Computed properties of Li4Y3LuPt4Ge4 (P-43m)

Li4Y3LuPt4Ge4 was built from LiLuNiGe (F-43m) by replacing Ni by Pt, then replacing 75% of the Lu by Y in an ordered pattern.

Method
HSE06: hybrid DFT (VASP), gave the structure
PET-OMAD-S: machine-learned potential, relaxed for itself
mBJ: DFT with a model potential (VASP), at the HSE06 geometry

Computing times, on virtual CPUs of a shared Intel Xeon server
Method | k-points | One run
HSE06 (VASP) | 3×3×3 | 28 min on 16 CPUs
r2SCAN (VASP) | 4×4×4 | 3.6 min on 4 CPUs
mBJ (VASP) | 4×4×4 | 31 min on 2 CPUs
MGGAC (VASP) | 4×4×4 | 4.3 min on 2 CPUs
ωB97X (VASP) | 2×2×2 | 5.6 min on 12 CPUs
PET-OMAD-S | n/a | under 1 s on 1 CPU
One run is the wall time to compute the 16-atom cell from scratch, at fixed geometry with those k-points, plus any analysis of its bands, orbitals and charges, which differs between methods. Semilocal runs correct the energies, forces and stresses of HSE06 (VASP) for a coarse k-mesh, and a single run's time leaves them out.

Spin-orbit coupling is left out of the properties listed below, though the crystal holds Pt. The HSE06 k-mesh is coarse, which can put its gap about 0.05 eV off.

Structure
data_Li4Y3LuPt4Ge4
_symmetry_space_group_name_H-M 'P-43m'
_symmetry_Int_Tables_number 215
_cell_length_a 6.47
_cell_length_b 6.47
_cell_length_c 6.47
_cell_angle_alpha 90
_cell_angle_beta 90
_cell_angle_gamma 90
loop_
_atom_site_label
_atom_site_fract_x
_atom_site_fract_y
_atom_site_fract_z
Li1 0.2473 0.2473 0.7527
Pt1 0.2474 0.2474 0.2474
Ge1 0.5 0.5 0.5
Ge2 0 0 0.5
Lu1 0 0 0
Y1 0 0.5 0.5

Properties
Band gap (eV): HSE06 gives 1.08, mBJ gives 0.74
Formation energy (eV/atom): HSE06 gives −0.971, PET-OMAD-S gives −0.848
Volume per atom (Å³): HSE06 gives 16.92, PET-OMAD-S gives 16.75
Bulk modulus (GPa): PET-OMAD-S gives 107

In HSE06 the gap is indirect. ωB97X typically makes a semiconductor's gap 4.2 eV too wide. The hybrid ωB97X in the program VASP disagrees on the band gap, giving 4.53 eV. Local-orbital vdW-DF2 in the program SIESTA disagrees on the band gap, giving 0.38 eV.

Stability
At 0 K, PET-OMAD-S finds no imaginary vibration at the zone centre.